Relaxed structures: La2O3

In La2O3, one La atom in 16 (site 1 of 2) was replaced by Na, Eu or Pb. All runs used one cell of 40 atoms, in which the atoms and the lattice relaxed.

Na substituting for La (site 1 of 2) in La2O3 (Ia-3), 1 in 16, spin-polarized, relaxed in PBEsol:
{"group": "R-3", "cell": {"a": 15.908, "c": 9.807}, "sites": [["La", "9d", 0, 0.5, 0.5], ["La", "18f", 0.0081, 0.7704, 0.5201], ["La", "18f", 0.075, 0.1767, 0.1482], ["Na", "3b", 0, 0, 0.5], ["O", "18f", 0.0009, 0.731, 0.7608], ["O", "18f", 0.0055, 0.4847, 0.2562], ["O", "18f", 0.0695, 0.1635, 0.8951], ["O", "18f", 0.0771, 0.9086, 0.3847]]}

Eu substituting for La (site 1 of 2) in La2O3 (Ia-3), 1 in 16, spin-polarized, relaxed in PBEsol:
{"group": "R-3", "cell": {"a": 15.904, "c": 9.755}, "sites": [["Eu", "3b", 0, 0, 0.5], ["La", "9d", 0, 0.5, 0.5], ["La", "18f", 0.0104, 0.7713, 0.5186], ["La", "18f", 0.0735, 0.1757, 0.1484], ["O", "18f", 0.0001, 0.2678, 0.243], ["O", "18f", 0.0056, 0.4843, 0.2528], ["O", "18f", 0.0691, 0.1642, 0.8957], ["O", "18f", 0.0721, 0.9195, 0.3911]]}

Pb substituting for La (site 1 of 2) in La2O3 (Ia-3), 1 in 16, spin-polarized, relaxed in PBEsol:
{"group": "R-3", "cell": {"a": 15.896, "c": 9.812}, "sites": [["La", "9d", 0, 0.5, 0.5], ["La", "18f", 0.0099, 0.7703, 0.5201], ["La", "18f", 0.0738, 0.1758, 0.1473], ["O", "18f", 0.0001, 0.2682, 0.2422], ["O", "18f", 0.0059, 0.4848, 0.2536], ["O", "18f", 0.0695, 0.1643, 0.8962], ["O", "18f", 0.0724, 0.9159, 0.3877], ["Pb", "3b", 0, 0, 0.5]]}
